Relaxed structures: LiNbO2

In LiNbO2, one Li atom in 8 was replaced by Ru or Re. All runs used one cell of 32 atoms, in which the atoms and the lattice relaxed.

LiNbO2 (P63/mmc), relaxed in r2SCAN-L (VASP):
{"group": "P6_3/mmc", "cell": {"a": 2.907, "c": 10.445}, "sites": [["Li", "2a", 0, 0, 0], ["Nb", "2c", "1/3", "2/3", 0.25], ["O", "4f", "1/3", "2/3", 0.6226]]}

LiNbO2 (P63/mmc), relaxed in r2SCAN+D3(BJ) (our DFT code):
{"group": "P6_3/mmc", "cell": {"a": 2.892, "c": 10.346}, "sites": [["Li", "2a", 0, 0, 0], ["Nb", "2d", "1/3", "2/3", 0.75], ["O", "4f", "1/3", "2/3", 0.1222]]}

Ru substituting for Li in LiNbO2 (P63/mmc), 1 in 8, spin-polarized, relaxed in r2SCAN (our DFT code):
{"group": "P-3m1", "cell": {"a": 5.832, "c": 10.619}, "sites": [["Li", "1b", 0, 0, 0.5], ["Li", "3e", 0, 0.5, 0], ["Li", "3f", 0, 0.5, 0.5], ["Nb", "2d", "1/3", "2/3", 0.7437], ["Nb", "6i", 0.1671, 0.3343, 0.254], ["O", "2d", "1/3", "2/3", 0.1272], ["O", "2d", "1/3", "2/3", 0.3788], ["O", "6i", 0.1662, 0.3324, 0.6209], ["O", "6i", 0.1716, 0.3433, 0.8692], ["Ru", "1a", 0, 0, 0]]}

Ru substituting for Li in LiNbO2 (P63/mmc), 1 in 8, spin-polarized, relaxed in r2SCAN-L (VASP):
{"group": "P-3m1", "cell": {"a": 5.842, "c": 10.593}, "sites": [["Li", "1b", 0, 0, 0.5], ["Li", "3e", 0, 0.5, 0], ["Li", "3f", 0, 0.5, 0.5], ["Nb", "2d", "1/3", "2/3", 0.7434], ["Nb", "6i", 0.1672, 0.3343, 0.2538], ["O", "2d", "1/3", "2/3", 0.1262], ["O", "2d", "1/3", "2/3", 0.3795], ["O", "6i", 0.1661, 0.3322, 0.6201], ["O", "6i", 0.1724, 0.3447, 0.87], ["Ru", "1a", 0, 0, 0]]}

Ru substituting for Li in LiNbO2 (P63/mmc), 1 in 8, spin-polarized, relaxed in r2SCAN+D3(BJ) (our DFT code):
{"group": "P-3m1", "cell": {"a": 5.812, "c": 10.514}, "sites": [["Li", "1b", 0, 0, 0.5], ["Li", "3e", 0, 0.5, 0], ["Li", "3f", 0, 0.5, 0.5], ["Nb", "2d", "1/3", "2/3", 0.7436], ["Nb", "6i", 0.1671, 0.3343, 0.2536], ["O", "2d", "1/3", "2/3", 0.1258], ["O", "2d", "1/3", "2/3", 0.3795], ["O", "6i", 0.1661, 0.3321, 0.62], ["O", "6i", 0.1723, 0.3446, 0.8706], ["Ru", "1a", 0, 0, 0]]}

Ru substituting for Li in LiNbO2 (P63/mmc), 1 in 8, spin-polarized, relaxed in LDA (SIESTA) (doubtful):
{"group": "P-3m1", "cell": {"a": 5.78, "c": 10.384}, "sites": [["Li", "1b", 0, 0, 0.5], ["Li", "3e", 0, 0.5, 0], ["Li", "3f", 0, 0.5, 0.5], ["Nb", "2d", "1/3", "2/3", 0.7456], ["Nb", "6i", 0.167, 0.334, 0.2521], ["O", "2d", "1/3", "2/3", 0.1239], ["O", "2d", "1/3", "2/3", 0.3787], ["O", "6i", 0.1661, 0.3321, 0.621], ["O", "6i", 0.1714, 0.3429, 0.8738], ["Ru", "1a", 0, 0, 0]]}

Re substituting for Li in LiNbO2 (P63/mmc), 1 in 8, relaxed in r2SCAN (our DFT code) (doubtful):
{"group": "P-3m1", "cell": {"a": 5.847, "c": 10.45}, "sites": [["Li", "1b", 0, 0, 0.5], ["Li", "3e", 0, 0.5, 0], ["Li", "3f", 0, 0.5, 0.5], ["Nb", "2d", "1/3", "2/3", 0.7473], ["Nb", "6i", 0.1664, 0.3328, 0.2491], ["O", "2d", "1/3", "2/3", 0.1231], ["O", "2d", "1/3", "2/3", 0.3773], ["O", "6i", 0.166, 0.332, 0.6231], ["O", "6i", 0.1749, 0.3499, 0.8768], ["Re", "1a", 0, 0, 0]]}

Re substituting for Li in LiNbO2 (P63/mmc), 1 in 8, relaxed in PBEsol (our DFT code):
{"group": "P-3m1", "cell": {"a": 5.827, "c": 10.352}, "sites": [["Li", "1b", 0, 0, 0.5], ["Li", "3e", 0, 0.5, 0], ["Li", "3f", 0, 0.5, 0.5], ["Nb", "2d", "1/3", "2/3", 0.7485], ["Nb", "6i", 0.1661, 0.3322, 0.2475], ["O", "2d", "1/3", "2/3", 0.122], ["O", "2d", "1/3", "2/3", 0.3764], ["O", "6i", 0.1658, 0.3316, 0.624], ["O", "6i", 0.1752, 0.3503, 0.8791], ["Re", "1a", 0, 0, 0]]}

Re substituting for Li in LiNbO2 (P63/mmc), 1 in 8, relaxed in r2SCAN-L (VASP):
{"group": "P-3m1", "cell": {"a": 5.857, "c": 10.446}, "sites": [["Li", "1b", 0, 0, 0.5], ["Li", "3e", 0, 0.5, 0], ["Li", "3f", 0, 0.5, 0.5], ["Nb", "2d", "1/3", "2/3", 0.7464], ["Nb", "6i", 0.1665, 0.3329, 0.2495], ["O", "2d", "1/3", "2/3", 0.1228], ["O", "2d", "1/3", "2/3", 0.3783], ["O", "6i", 0.166, 0.3319, 0.6219], ["O", "6i", 0.1757, 0.3514, 0.8767], ["Re", "1a", 0, 0, 0]]}

Re substituting for Li in LiNbO2 (P63/mmc), 1 in 8, relaxed in r2SCAN+D3(BJ) (our DFT code):
{"group": "P-3m1", "cell": {"a": 5.828, "c": 10.343}, "sites": [["Li", "1b", 0, 0, 0.5], ["Li", "3e", 0, 0.5, 0], ["Li", "3f", 0, 0.5, 0.5], ["Nb", "2d", "1/3", "2/3", 0.7471], ["Nb", "6i", 0.1663, 0.3326, 0.2487], ["O", "2d", "1/3", "2/3", 0.1218], ["O", "2d", "1/3", "2/3", 0.3781], ["O", "6i", 0.1659, 0.3318, 0.6222], ["O", "6i", 0.1758, 0.3515, 0.8784], ["Re", "1a", 0, 0, 0]]}

Re substituting for Li in LiNbO2 (P63/mmc), 1 in 8, relaxed in HSE06 (our DFT code):
{"group": "P-3m1", "cell": {"a": 5.812, "c": 10.495}, "sites": [["Li", "1b", 0, 0, 0.5], ["Li", "3e", 0, 0.5, 0], ["Li", "3f", 0, 0.5, 0.5], ["Nb", "2d", "1/3", "2/3", 0.7459], ["Nb", "6i", 0.1667, 0.3333, 0.2507], ["O", "2d", "1/3", "2/3", 0.1256], ["O", "2d", "1/3", "2/3", 0.3767], ["O", "6i", 0.1661, 0.3322, 0.6232], ["O", "6i", 0.1737, 0.3473, 0.8725], ["Re", "1a", 0, 0, 0]]}

Re substituting for Li in LiNbO2 (P63/mmc), 1 in 8, relaxed in HISS (our DFT code):
{"group": "P-3m1", "cell": {"a": 5.794, "c": 10.536}, "sites": [["Li", "1b", 0, 0, 0.5], ["Li", "3e", 0, 0.5, 0], ["Li", "3f", 0, 0.5, 0.5], ["Nb", "2d", "1/3", "2/3", 0.7448], ["Nb", "6i", 0.1669, 0.3338, 0.2525], ["O", "2d", "1/3", "2/3", 0.1277], ["O", "2d", "1/3", "2/3", 0.377], ["O", "6i", 0.1663, 0.3326, 0.6228], ["O", "6i", 0.1726, 0.3451, 0.8693], ["Re", "1a", 0, 0, 0]]}

Re substituting for Li in LiNbO2 (P63/mmc), 1 in 8, relaxed in LDA (SIESTA):
{"group": "P-3m1", "cell": {"a": 5.799, "c": 10.232}, "sites": [["Li", "1b", 0, 0, 0.5], ["Li", "3e", 0, 0.5, 0], ["Li", "3f", 0, 0.5, 0.5], ["Nb", "2d", "1/3", "2/3", 0.7482], ["Nb", "6i", 0.1661, 0.3322, 0.2474], ["O", "2d", "1/3", "2/3", 0.1207], ["O", "2d", "1/3", "2/3", 0.3775], ["O", "6i", 0.1657, 0.3315, 0.6229], ["O", "6i", 0.1757, 0.3514, 0.8805], ["Re", "1a", 0, 0, 0]]}
